Relaxed structures from a DFT study of Cl on O's site in ZrO2 (Pca21)

They can include metastable forms and reference structures, such as a clean host or a free molecule. Learned potentials proposed many of the starting structures, and made any amorphous part.

A periodic cell (ClO63Zr32, charge +1), relaxed in r2SCAN:
96
Lattice="10.5722 0 0 5.2861 -10.1442 0 5.2861 0 -10.1948" pbc="T T T"
Zr 18.635 -6.265 -10.185
O 19.923 -9.962 -8.995
O 6.747 -0.152 -8.971
O 14.715 -9.994 -8.914
O 11.928 -5.289 -8.898
O 17.223 -5.254 -8.92
O 14.598 -4.899 -8.913
O 9.241 -4.729 -8.933
O 12.022 -0.187 -8.928
O 16.568 -7.95 -8.383
O 13.901 -7.31 -8.373
O 5.962 -2.85 -8.4
O 11.269 -2.924 -8.373
O 13.915 -2.181 -8.372
O 8.596 -7.138 -8.311
O 8.617 -2.121 -8.294
Cl 11.101 -8.046 -8.133
Zr 18.338 -8.925 -7.671
Zr 7.668 -3.822 -7.666
Zr 5.131 -1.143 -7.673
Zr 13.272 -9.087 -7.61
Zr 15.686 -6.252 -7.645
Zr 10.254 -5.888 -7.555
Zr 13.064 -3.886 -7.646
Zr 10.479 -1.224 -7.633
O 9.191 -9.909 -6.41
O 6.476 -5.242 -6.367
O 14.415 -4.894 -6.358
O 6.571 -0.204 -6.4
O 11.841 -0.161 -6.393
O 14.526 -9.996 -6.337
O 11.773 -5.203 -6.331
O 9.087 -4.758 -6.318
O 4.59 -2.171 -5.856
O 12.586 -8.003 -5.76
O 7.237 -7.946 -5.819
O 15.165 -7.278 -5.832
O 9.872 -7.152 -5.754
O 7.192 -2.874 -5.811
O 12.515 -2.848 -5.832
O 9.904 -2.17 -5.774
Zr 16.054 -8.962 -5.089
Zr 10.765 -8.916 -5.143
Zr 8.075 -6.252 -5.072
Zr 13.382 -6.269 -5.078
Zr 5.428 -3.878 -5.086
Zr 8.092 -1.207 -5.097
Zr 13.413 -1.159 -5.133
Zr 10.76 -3.844 -5.023
O 12.013 -0.197 -3.853
O 14.634 -9.959 -3.836
O 9.371 -9.94 -3.847
O 6.704 -5.265 -3.808
O 12.026 -5.257 -3.796
O 9.363 -4.885 -3.795
O 14.655 -4.899 -3.803
O 6.702 -0.194 -3.843
O 11.279 -7.956 -3.285
O 8.619 -7.255 -3.251
O 13.938 -7.268 -3.266
O 6.002 -2.888 -3.261
O 3.367 -2.197 -3.298
O 8.643 -2.219 -3.29
O 5.997 -7.991 -3.243
O 11.313 -2.901 -3.23
Zr 7.8 -8.981 -2.57
Zr 13.039 -8.965 -2.594
Zr 10.412 -6.262 -2.55
Zr 5.127 -1.178 -2.577
Zr 10.399 -1.207 -2.607
Zr 5.126 -6.281 -2.538
Zr 7.768 -3.912 -2.55
Zr 13.092 -3.897 -2.529
O 9.155 -9.969 -1.271
O 14.432 -9.992 -1.336
O 6.514 -5.29 -1.265
O 11.787 -5.271 -1.268
O 3.876 -4.927 -1.258
O 9.141 -4.902 -1.259
O 1.25 -0.267 -1.344
O 6.515 -0.201 -1.288
O 7.19 -7.996 -0.714
O 12.509 -7.965 -0.734
O 4.56 -7.306 -0.712
O 9.846 -7.279 -0.728
O 1.954 -2.921 -0.683
O 7.221 -2.908 -0.717
O 4.58 -2.208 -0.739
O 9.865 -2.192 -0.749
Zr 5.414 -9.083 -0.204
Zr 10.752 -8.971 -0.023
Zr 8.078 -6.289 -0.003
Zr 5.459 -3.898 -0.039
Zr 10.707 -3.906 -0.023
Zr 2.823 -1.215 -0.002
Zr 8.087 -1.201 -0.017

A periodic cell (ClO63Zr32, charge -1), relaxed in r2SCAN:
96
Lattice="10.5722 0 0 5.2861 -10.1442 0 5.2861 0 -10.1948" pbc="T T T"
Zr 16.034 -8.975 -10.173
Zr 13.269 -1.319 -10.08
O 19.955 -9.981 -8.961
O 9.257 -4.679 -8.977
O 6.766 -0.165 -8.962
O 14.739 -10.048 -8.896
O 11.897 -5.228 -8.941
O 17.221 -5.249 -8.932
O 14.578 -4.919 -8.946
O 11.565 -2.561 -8.863
O 12.087 -0.046 -8.923
O 16.56 -7.911 -8.36
O 13.894 -7.326 -8.386
O 5.996 -2.856 -8.402
O 8.594 -7.093 -8.32
O 8.664 -2.16 -8.296
O 13.978 -2.205 -8.309
Cl 11.132 -7.995 -8.148
Zr 18.365 -8.881 -7.67
Zr 15.663 -6.225 -7.658
Zr 7.681 -3.85 -7.674
Zr 5.142 -1.158 -7.664
Zr 13.287 -9.107 -7.61
Zr 12.904 -3.884 -7.599
Zr 10.307 -5.791 -7.544
Zr 10.502 -1.388 -7.545
O 9.206 -9.891 -6.398
O 6.481 -5.26 -6.391
O 14.44 -4.869 -6.376
O 6.582 -0.215 -6.397
O 11.852 -0.175 -6.395
O 14.539 -10.003 -6.329
O 11.911 -5.424 -6.269
O 9.038 -4.803 -6.286
O 7.233 -7.974 -5.799
O 15.177 -7.281 -5.829
O 7.19 -2.881 -5.828
O 12.506 -2.815 -5.847
O 4.602 -2.141 -5.825
O 12.62 -8.068 -5.725
O 9.877 -7.168 -5.72
O 9.873 -2.137 -5.696
Zr 16.046 -8.998 -5.099
Zr 10.781 -8.905 -5.133
Zr 8.073 -6.283 -5.076
Zr 13.411 -6.289 -5.08
Zr 5.413 -3.887 -5.127
Zr 10.775 -3.902 -5.147
Zr 8.082 -1.203 -5.087
Zr 13.416 -1.132 -5.13
O 14.626 -9.961 -3.809
O 9.362 -9.932 -3.836
O 6.667 -5.294 -3.848
O 12.015 -5.262 -3.789
O 9.354 -4.903 -3.824
O 14.638 -4.905 -3.823
O 6.694 -0.203 -3.819
O 12.002 -0.197 -3.846
O 11.268 -7.966 -3.262
O 5.976 -2.902 -3.318
O 11.301 -2.892 -3.26
O 3.347 -2.195 -3.321
O 8.619 -2.222 -3.3
O 5.984 -8 -3.246
O 8.598 -7.254 -3.223
O 13.923 -7.289 -3.234
Zr 7.778 -8.987 -2.555
Zr 5.1 -6.295 -2.556
Zr 10.412 -6.253 -2.566
Zr 7.77 -3.941 -2.631
Zr 5.118 -1.194 -2.591
Zr 10.361 -1.25 -2.585
Zr 13.03 -8.991 -2.544
Zr 13.053 -3.88 -2.548
O 9.126 -9.973 -1.257
O 14.382 -10.023 -1.29
O 6.52 -5.32 -1.303
O 11.772 -5.267 -1.268
O 3.863 -4.939 -1.296
O 9.131 -4.907 -1.29
O 1.219 -0.277 -1.334
O 6.452 -0.206 -1.259
O 7.222 -2.908 -0.923
O 4.525 -2.242 -0.828
O 7.178 -8.009 -0.707
O 12.496 -7.947 -0.724
O 4.556 -7.32 -0.715
O 9.838 -7.277 -0.722
O 1.933 -2.915 -0.695
O 9.835 -2.21 -0.716
Zr 5.379 -9.11 -0.19
Zr 5.485 -3.887 -0.126
Zr 8.083 -6.288 -0.023
Zr 13.358 -6.251 0
Zr 10.687 -3.915 -0.02
Zr 2.832 -1.222 0

A periodic cell (ClO63Zr32, charge -3), relaxed in r2SCAN:
96
Lattice="10.5722 0 0 5.2861 -10.1442 0 5.2861 0 -10.1948" pbc="T T T"
Zr 16.046 -8.981 -10.164
Zr 8.149 -1.253 -10.156
Zr 18.714 -6.261 -10.142
Zr 13.264 -1.348 -10.065
O 19.97 -9.987 -8.955
O 9.199 -4.522 -8.978
O 6.76 -0.158 -8.958
O 14.74 -10.028 -8.89
O 17.199 -5.277 -8.931
O 11.935 -5.192 -8.946
O 14.587 -4.918 -8.938
O 11.592 -2.543 -8.861
O 12.102 -0.036 -8.936
O 13.906 -7.312 -8.364
O 6.005 -2.857 -8.397
O 16.542 -7.93 -8.342
O 8.569 -7.116 -8.311
O 14.002 -2.195 -8.302
Cl 11.145 -7.92 -8.199
O 8.645 -2.106 -8.24
Zr 18.371 -8.886 -7.665
Zr 15.679 -6.22 -7.66
Zr 5.163 -1.164 -7.66
Zr 13.27 -9.103 -7.611
Zr 7.711 -3.899 -7.634
Zr 12.909 -3.877 -7.6
Zr 10.271 -5.742 -7.525
Zr 10.501 -1.424 -7.513
O 9.225 -9.866 -6.387
O 6.494 -5.271 -6.375
O 14.487 -4.835 -6.373
O 6.592 -0.206 -6.389
O 11.866 -0.157 -6.396
O 14.549 -9.983 -6.323
O 12.005 -5.42 -6.318
O 9.008 -4.684 -6.173
O 12.496 -2.774 -5.867
O 7.241 -7.962 -5.791
O 15.193 -7.27 -5.813
O 7.16 -2.845 -5.788
O 4.603 -2.129 -5.811
O 12.624 -8.062 -5.729
O 9.893 -7.143 -5.709
O 9.898 -2.113 -5.655
Zr 10.783 -3.956 -5.188
Zr 16.06 -8.995 -5.1
Zr 10.791 -8.893 -5.123
Zr 8.095 -6.271 -5.066
Zr 13.433 -6.272 -5.101
Zr 5.426 -3.876 -5.121
Zr 8.098 -1.199 -5.081
Zr 13.421 -1.125 -5.136
O 14.644 -9.962 -3.796
O 9.37 -9.936 -3.822
O 6.672 -5.29 -3.842
O 12.015 -5.297 -3.795
O 9.366 -4.92 -3.773
O 14.635 -4.904 -3.825
O 6.705 -0.202 -3.809
O 12.009 -0.205 -3.843
O 13.925 -7.302 -3.252
O 5.969 -2.913 -3.289
O 3.344 -2.204 -3.321
O 8.615 -2.226 -3.284
O 6.002 -8.008 -3.248
O 11.269 -7.979 -3.245
O 8.61 -7.271 -3.211
O 11.303 -2.918 -3.24
Zr 5.099 -6.307 -2.572
Zr 7.779 -3.952 -2.614
Zr 10.368 -1.274 -2.579
Zr 5.119 -1.204 -2.57
Zr 7.789 -8.996 -2.542
Zr 13.042 -8.989 -2.518
Zr 10.425 -6.262 -2.538
Zr 13.049 -3.897 -2.546
O 14.378 -10.06 -1.283
O 6.527 -5.362 -1.306
O 11.789 -5.261 -1.268
O 3.889 -4.957 -1.307
O 9.136 -4.918 -1.266
O 1.224 -0.295 -1.331
O 6.452 -0.214 -1.257
O 9.13 -9.986 -1.244
O 7.228 -2.93 -0.918
O 4.558 -7.383 -0.778
O 4.533 -2.251 -0.818
O 7.198 -8.027 -0.699
O 12.5 -7.941 -0.723
O 9.844 -7.281 -0.702
O 1.949 -2.92 -0.693
O 9.842 -2.229 -0.711
Zr 5.385 -9.136 -0.184
Zr 5.486 -3.939 -0.097
Zr 8.078 -6.286 0
Zr 10.713 -3.926 0

A periodic cell (ClO63Zr32, charge -2, atomic moments summing to 0.8 μB), relaxed in r2SCAN:
96
Lattice="10.5722 0 0 5.2861 -10.1442 0 5.2861 0 -10.1948" pbc="T T T"
Zr 16.032 -8.978 -10.172
Zr 18.665 -6.258 -10.179
Zr 8.128 -1.236 -10.181
Zr 13.267 -1.329 -10.08
O 19.959 -9.985 -8.965
O 11.915 -5.203 -8.954
O 9.232 -4.613 -8.991
O 6.759 -0.164 -8.965
O 14.733 -10.04 -8.897
O 17.209 -5.265 -8.937
O 14.582 -4.917 -8.945
O 11.572 -2.555 -8.867
O 12.092 -0.038 -8.937
O 16.545 -7.922 -8.355
O 13.897 -7.316 -8.377
O 5.996 -2.86 -8.401
O 8.568 -7.104 -8.324
O 13.986 -2.198 -8.315
O 8.65 -2.138 -8.277
Cl 11.134 -7.957 -8.176
Zr 18.364 -8.88 -7.67
Zr 15.667 -6.223 -7.663
Zr 7.697 -3.88 -7.661
Zr 5.149 -1.162 -7.667
Zr 13.27 -9.1 -7.616
Zr 12.903 -3.881 -7.601
Zr 10.293 -5.777 -7.524
Zr 10.496 -1.415 -7.53
O 9.212 -9.879 -6.4
O 6.482 -5.267 -6.388
O 14.469 -4.849 -6.379
O 6.582 -0.211 -6.398
O 11.853 -0.165 -6.402
O 14.539 -9.996 -6.333
O 11.98 -5.421 -6.299
O 9 -4.744 -6.231
O 12.496 -2.79 -5.862
O 7.232 -7.97 -5.796
O 15.181 -7.28 -5.827
O 7.168 -2.861 -5.815
O 4.597 -2.134 -5.823
O 12.62 -8.067 -5.727
O 9.877 -7.154 -5.711
O 9.879 -2.126 -5.678
Zr 10.774 -3.942 -5.183
Zr 16.048 -8.997 -5.104
Zr 10.782 -8.899 -5.135
Zr 8.073 -6.278 -5.071
Zr 13.424 -6.278 -5.093
Zr 5.419 -3.88 -5.13
Zr 8.084 -1.203 -5.088
Zr 13.413 -1.129 -5.141
O 14.629 -9.962 -3.809
O 9.36 -9.933 -3.834
O 6.666 -5.292 -3.846
O 12.011 -5.283 -3.792
O 9.355 -4.914 -3.8
O 14.635 -4.904 -3.827
O 6.693 -0.202 -3.82
O 11.999 -0.203 -3.848
O 11.263 -7.975 -3.258
O 5.97 -2.905 -3.308
O 11.296 -2.909 -3.257
O 3.341 -2.199 -3.325
O 8.614 -2.222 -3.295
O 5.986 -8.005 -3.248
O 8.598 -7.261 -3.217
O 13.922 -7.297 -3.242
Zr 7.778 -8.991 -2.554
Zr 5.097 -6.299 -2.567
Zr 10.412 -6.26 -2.554
Zr 7.771 -3.944 -2.627
Zr 13.045 -3.887 -2.553
Zr 10.364 -1.262 -2.589
Zr 5.115 -1.197 -2.586
Zr 13.031 -8.993 -2.54
O 9.124 -9.98 -1.256
O 14.379 -10.035 -1.291
O 6.519 -5.335 -1.309
O 11.777 -5.267 -1.268
O 3.869 -4.952 -1.305
O 9.129 -4.91 -1.28
O 1.22 -0.285 -1.337
O 6.449 -0.208 -1.264
O 7.225 -2.915 -0.925
O 4.527 -2.245 -0.827
O 7.184 -8.014 -0.708
O 12.492 -7.944 -0.73
O 4.553 -7.342 -0.741
O 9.838 -7.279 -0.714
O 1.938 -2.917 -0.7
O 9.84 -2.216 -0.718
Zr 5.383 -9.118 -0.189
Zr 5.484 -3.906 -0.117
Zr 8.075 -6.285 -0.012
Zr 10.697 -3.917 -0.013

A periodic cell (ClO63Zr32, atomic moments summing to 0.7 μB), relaxed in r2SCAN:
96
Lattice="10.5722 0 0 5.2861 -10.1442 0 5.2861 0 -10.1948" pbc="T T T"
Zr 13.357 -6.284 -10.19
Zr 18.654 -6.27 -10.177
Zr 8.116 -1.231 -10.186
O 19.926 -9.97 -9.001
O 6.739 -0.151 -8.97
O 14.703 -9.989 -8.92
O 11.948 -5.266 -8.9
O 17.212 -5.268 -8.921
O 14.601 -4.902 -8.912
O 9.213 -4.66 -8.937
O 12.013 -0.195 -8.933
O 16.546 -7.97 -8.378
O 13.894 -7.298 -8.356
O 5.967 -2.857 -8.39
O 11.269 -2.922 -8.359
O 13.919 -2.182 -8.375
O 8.565 -7.149 -8.319
O 8.608 -2.11 -8.278
Cl 11.104 -8.008 -8.168
Zr 18.336 -8.926 -7.674
Zr 5.136 -1.146 -7.678
Zr 13.257 -9.083 -7.611
Zr 15.69 -6.256 -7.649
Zr 10.227 -5.878 -7.554
Zr 7.683 -3.857 -7.643
Zr 13.065 -3.887 -7.643
Zr 10.464 -1.225 -7.629
O 9.197 -9.9 -6.409
O 6.483 -5.251 -6.361
O 14.434 -4.886 -6.364
O 6.572 -0.21 -6.397
O 11.846 -0.163 -6.392
O 14.529 -9.984 -6.339
O 11.809 -5.21 -6.33
O 9.096 -4.702 -6.256
O 4.585 -2.167 -5.851
O 12.58 -8.006 -5.761
O 7.231 -7.942 -5.817
O 15.164 -7.273 -5.821
O 7.179 -2.866 -5.787
O 12.519 -2.844 -5.832
O 9.916 -2.147 -5.76
O 9.867 -7.147 -5.748
Zr 16.057 -8.964 -5.093
Zr 10.763 -8.917 -5.141
Zr 13.379 -6.26 -5.095
Zr 8.084 -6.25 -5.069
Zr 5.431 -3.876 -5.089
Zr 8.097 -1.204 -5.099
Zr 13.409 -1.157 -5.134
Zr 10.758 -3.866 -5.04
O 12.009 -0.199 -3.851
O 14.633 -9.957 -3.836
O 9.365 -9.939 -3.843
O 6.696 -5.264 -3.808
O 12.018 -5.268 -3.795
O 9.362 -4.888 -3.771
O 14.644 -4.897 -3.813
O 6.697 -0.196 -3.842
O 11.265 -7.963 -3.276
O 13.925 -7.267 -3.272
O 3.36 -2.198 -3.294
O 8.633 -2.217 -3.281
O 5.993 -7.999 -3.238
O 8.612 -7.253 -3.235
O 5.99 -2.897 -3.248
O 11.308 -2.909 -3.233
Zr 7.796 -8.985 -2.564
Zr 13.035 -8.961 -2.591
Zr 5.117 -6.283 -2.551
Zr 5.121 -1.185 -2.57
Zr 10.397 -1.218 -2.609
Zr 10.409 -6.265 -2.537
Zr 7.766 -3.916 -2.546
Zr 13.083 -3.903 -2.531
O 9.154 -9.975 -1.269
O 14.425 -10.006 -1.341
O 6.513 -5.31 -1.268
O 11.789 -5.272 -1.264
O 3.881 -4.937 -1.27
O 1.251 -0.28 -1.342
O 6.513 -0.206 -1.289
O 9.139 -4.902 -1.247
O 7.194 -8.006 -0.705
O 12.502 -7.964 -0.74
O 4.553 -7.329 -0.739
O 9.844 -7.278 -0.713
O 1.955 -2.926 -0.688
O 7.222 -2.912 -0.721
O 4.582 -2.212 -0.733
O 9.867 -2.199 -0.747
Zr 5.412 -9.093 -0.208
Zr 10.751 -8.976 -0.021
Zr 5.461 -3.924 -0.025
Zr 10.715 -3.91 -0.012
Zr 8.082 -1.208 -0.016

A periodic cell (ClO63Zr32, charge +1), relaxed in r2SCAN:
96
Lattice="10.5722 0 0 5.2861 -10.1442 0 5.2861 0 -10.1948" pbc="T T T"
Zr 10.755 -8.953 -10.187
Zr 13.373 -6.229 -10.177
Zr 10.751 -3.867 -10.189
Zr 8.097 -1.18 -10.192
O 9.276 -4.853 -8.988
O 14.624 -9.944 -8.929
O 19.924 -9.942 -8.925
O 17.243 -5.274 -8.911
O 11.981 -5.231 -8.896
O 14.625 -4.853 -8.906
O 6.718 -0.175 -8.916
O 11.984 -0.179 -8.933
O 8.497 -7.305 -8.466
O 11.278 -7.97 -8.367
O 16.516 -7.975 -8.352
O 13.903 -7.246 -8.364
O 5.969 -2.869 -8.392
O 11.316 -2.851 -8.409
O 8.642 -2.186 -8.382
O 13.923 -2.157 -8.407
Zr 10.169 -6.363 -7.861
Zr 7.737 -3.885 -7.664
Zr 13.104 -3.807 -7.662
Zr 5.135 -1.164 -7.666
Zr 10.399 -1.172 -7.698
Zr 18.303 -9.008 -7.632
Zr 13.061 -8.941 -7.635
Zr 15.678 -6.248 -7.642
O 9.131 -10.006 -6.384
O 14.435 -9.945 -6.381
O 9.026 -4.973 -6.449
O 6.488 -0.179 -6.374
O 11.783 -0.218 -6.381
O 6.447 -5.261 -6.349
O 14.384 -4.918 -6.329
Cl 11.649 -5.393 -6.222
O 9.775 -7.371 -5.972
O 4.544 -2.243 -5.89
O 9.823 -2.15 -5.912
O 7.196 -7.986 -5.83
O 15.187 -7.293 -5.793
O 7.203 -2.867 -5.85
O 12.439 -2.879 -5.789
O 12.559 -8.002 -5.742
Zr 16.04 -9.007 -5.101
Zr 10.719 -8.946 -5.127
Zr 8.081 -6.284 -5.13
Zr 5.448 -3.888 -5.095
Zr 8.066 -1.162 -5.146
Zr 13.395 -1.21 -5.109
Zr 13.543 -6.369 -4.923
Zr 10.585 -3.578 -4.787
O 9.375 -9.973 -3.832
O 14.611 -9.974 -3.821
O 6.772 -5.276 -3.796
O 9.39 -4.955 -3.834
O 14.758 -4.945 -3.774
O 6.716 -0.229 -3.814
O 12.009 -0.2 -3.821
O 12.087 -5.208 -3.716
O 8.848 -2.351 -3.479
O 6.013 -7.982 -3.269
O 11.314 -7.936 -3.324
O 8.692 -7.301 -3.316
O 6.068 -2.864 -3.298
O 3.425 -2.231 -3.324
O 14.001 -7.291 -3.139
O 11.373 -2.79 -3.126
Zr 7.802 -8.955 -2.565
Zr 13.016 -8.991 -2.558
Zr 7.789 -3.897 -2.565
Zr 5.14 -1.188 -2.56
Zr 5.223 -6.28 -2.477
Zr 10.446 -6.266 -2.543
Zr 13.134 -3.884 -2.507
Zr 10.416 -1.086 -2.505
O 9.159 -9.955 -1.279
O 14.438 -9.925 -1.275
O 3.895 -4.897 -1.279
O 9.161 -4.873 -1.276
O 1.241 -0.172 -1.26
O 6.509 -0.173 -1.274
O 6.541 -5.225 -1.245
O 11.785 -5.238 -1.246
O 7.215 -7.914 -0.757
O 12.467 -7.938 -0.775
O 7.23 -2.841 -0.783
O 9.846 -2.163 -0.756
O 9.854 -7.246 -0.726
O 1.958 -2.895 -0.678
O 4.577 -2.192 -0.746
O 4.605 -7.21 -0.602
Zr 13.308 -6.228 -0.073
Zr 10.716 -8.941 -0.001
Zr 10.727 -3.864 -0.006
Zr 8.082 -1.157 -0.015

A periodic cell (ClO63Zr32, charge -1), relaxed in r2SCAN:
96
Lattice="10.5722 0 0 5.2861 -10.1442 0 5.2861 0 -10.1948" pbc="T T T"
Zr 13.402 -6.219 -10.183
O 14.62 -9.935 -8.951
O 9.333 -4.86 -8.98
O 11.988 -0.179 -8.956
O 19.933 -9.957 -8.926
O 17.287 -5.258 -8.869
O 12.012 -5.237 -8.893
O 14.647 -4.849 -8.904
O 6.718 -0.185 -8.93
O 8.531 -7.35 -8.494
O 11.336 -2.848 -8.453
O 8.626 -2.172 -8.5
O 11.281 -7.99 -8.367
O 16.519 -7.965 -8.364
O 13.912 -7.251 -8.376
O 5.967 -2.874 -8.354
O 13.92 -2.157 -8.39
Zr 10.165 -6.379 -7.832
Zr 18.297 -9.025 -7.654
Zr 13.058 -8.948 -7.651
Zr 13.092 -3.811 -7.663
Zr 5.141 -1.164 -7.656
Zr 10.367 -1.205 -7.737
Zr 15.685 -6.247 -7.626
Zr 7.778 -3.814 -7.601
O 8.89 -5.154 -6.539
O 9.13 -9.994 -6.392
O 14.473 -9.975 -6.397
O 6.514 -0.177 -6.387
O 11.777 -0.248 -6.409
O 6.376 -5.244 -6.319
O 14.336 -4.917 -6.33
Cl 11.556 -5.281 -6.189
O 9.61 -2.423 -6.211
O 9.778 -7.402 -5.951
O 17.747 -7.995 -5.864
O 4.517 -2.22 -5.876
O 12.549 -7.981 -5.785
O 15.153 -7.302 -5.786
O 7.146 -2.856 -5.813
O 12.424 -2.825 -5.769
Zr 16.026 -9.057 -5.104
Zr 10.738 -8.965 -5.133
Zr 8.038 -6.308 -5.125
Zr 5.417 -3.868 -5.088
Zr 8.177 -1.174 -5.112
Zr 13.366 -1.171 -5.104
Zr 13.496 -6.356 -4.933
Zr 10.586 -3.327 -4.682
O 9.371 -4.898 -3.88
O 9.385 -9.944 -3.836
O 14.526 -9.801 -3.799
O 6.736 -5.281 -3.801
O 14.724 -4.92 -3.778
O 6.7 -0.231 -3.828
O 12.067 -0.099 -3.796
O 12.077 -5.181 -3.696
O 8.774 -2.334 -3.435
O 6.022 -7.944 -3.271
O 11.322 -7.899 -3.346
O 8.698 -7.254 -3.306
O 6.031 -2.887 -3.274
O 3.394 -2.198 -3.309
O 13.962 -7.233 -3.129
O 11.366 -2.858 -2.878
Zr 13.003 -8.978 -2.553
Zr 10.453 -6.199 -2.586
Zr 7.787 -3.925 -2.585
Zr 5.151 -1.178 -2.584
Zr 10.423 -1.066 -2.612
Zr 7.822 -8.907 -2.541
Zr 5.195 -6.274 -2.496
Zr 13.139 -3.881 -2.48
O 9.194 -9.935 -1.298
O 14.447 -9.911 -1.277
O 3.913 -4.893 -1.265
O 9.186 -4.853 -1.286
O 1.264 -0.158 -1.28
O 6.521 -0.172 -1.288
O 11.803 -5.264 -1.22
O 6.554 -5.245 -1.249
O 9.861 -7.242 -0.754
O 7.249 -2.853 -0.791
O 4.598 -2.186 -0.773
O 7.23 -7.914 -0.725
O 12.477 -7.934 -0.749
O 9.869 -2.142 -0.709
O 4.618 -7.218 -0.622
O 2.012 -2.931 -0.606
Zr 2.809 -1.158 -0.051
Zr 5.464 -8.972 -0.011
Zr 10.731 -8.926 -0.016
Zr 13.322 -6.215 -0.045
Zr 5.476 -3.87 -0.015
Zr 10.76 -3.838 -0.005
Zr 8.113 -1.174 -0.036

A periodic cell (ClO63Zr32, atomic moments summing to 0.7 μB), relaxed in r2SCAN:
96
Lattice="10.5722 0 0 5.2861 -10.1442 0 5.2861 0 -10.1948" pbc="T T T"
Zr 13.387 -6.22 -10.188
O 9.298 -4.859 -8.99
O 14.618 -9.935 -8.943
O 19.925 -9.947 -8.933
O 17.254 -5.278 -8.896
O 11.992 -5.233 -8.897
O 14.627 -4.842 -8.91
O 6.713 -0.18 -8.917
O 11.986 -0.174 -8.941
O 8.523 -7.325 -8.486
O 11.27 -7.976 -8.375
O 16.513 -7.965 -8.362
O 13.904 -7.242 -8.379
O 5.948 -2.876 -8.377
O 11.318 -2.847 -8.433
O 8.627 -2.175 -8.421
O 13.906 -2.149 -8.391
Zr 10.169 -6.36 -7.839
Zr 13.054 -8.931 -7.652
Zr 7.735 -3.867 -7.664
Zr 13.087 -3.804 -7.656
Zr 5.126 -1.165 -7.669
Zr 10.378 -1.181 -7.705
Zr 18.297 -9.007 -7.646
Zr 15.672 -6.24 -7.642
O 8.936 -5.059 -6.508
O 9.125 -9.992 -6.392
O 14.43 -9.939 -6.396
O 6.487 -0.173 -6.379
O 11.766 -0.214 -6.381
O 6.396 -5.244 -6.34
O 14.347 -4.913 -6.332
Cl 11.576 -5.3 -6.196
O 9.772 -7.381 -5.965
O 9.736 -2.211 -6.029
O 17.754 -7.972 -5.856
O 7.174 -2.857 -5.858
O 4.532 -2.226 -5.887
O 12.543 -7.977 -5.775
O 15.161 -7.285 -5.795
O 12.435 -2.83 -5.762
Zr 8.074 -1.159 -5.164
Zr 16.028 -8.998 -5.107
Zr 10.722 -8.94 -5.13
Zr 8.062 -6.282 -5.129
Zr 5.426 -3.875 -5.098
Zr 13.384 -1.179 -5.103
Zr 13.499 -6.346 -4.935
Zr 10.602 -3.405 -4.657
O 9.38 -4.927 -3.856
O 9.386 -9.955 -3.833
O 14.585 -9.923 -3.845
O 6.752 -5.275 -3.802
O 14.742 -4.932 -3.78
O 6.713 -0.227 -3.822
O 12.037 -0.153 -3.812
O 12.091 -5.196 -3.695
O 8.823 -2.351 -3.492
O 6.021 -7.964 -3.279
O 11.325 -7.916 -3.338
O 8.697 -7.282 -3.315
O 6.062 -2.866 -3.304
O 3.413 -2.213 -3.314
O 13.99 -7.273 -3.159
O 11.381 -2.871 -2.889
Zr 13.025 -8.989 -2.568
Zr 7.813 -8.937 -2.553
Zr 10.451 -6.232 -2.567
Zr 7.791 -3.907 -2.584
Zr 5.145 -1.185 -2.572
Zr 10.425 -1.093 -2.554
Zr 5.209 -6.278 -2.495
Zr 13.151 -3.884 -2.479
O 9.181 -9.946 -1.288
O 14.447 -9.919 -1.288
O 6.55 -5.235 -1.252
O 3.916 -4.909 -1.271
O 9.174 -4.859 -1.286
O 1.264 -0.169 -1.265
O 6.518 -0.174 -1.285
O 11.801 -5.265 -1.229
O 12.477 -7.945 -0.774
O 7.236 -2.843 -0.798
O 4.587 -2.194 -0.765
O 7.223 -7.912 -0.746
O 9.859 -7.243 -0.743
O 9.85 -2.15 -0.719
O 4.61 -7.225 -0.63
O 2.01 -2.935 -0.593
Zr 13.315 -6.234 -0.068
Zr 5.467 -8.967 -0.007
Zr 10.724 -8.934 -0.011
Zr 5.472 -3.868 -0.005
Zr 10.743 -3.85 -0.02
Zr 2.812 -1.169 -0.014
Zr 8.094 -1.162 -0.028
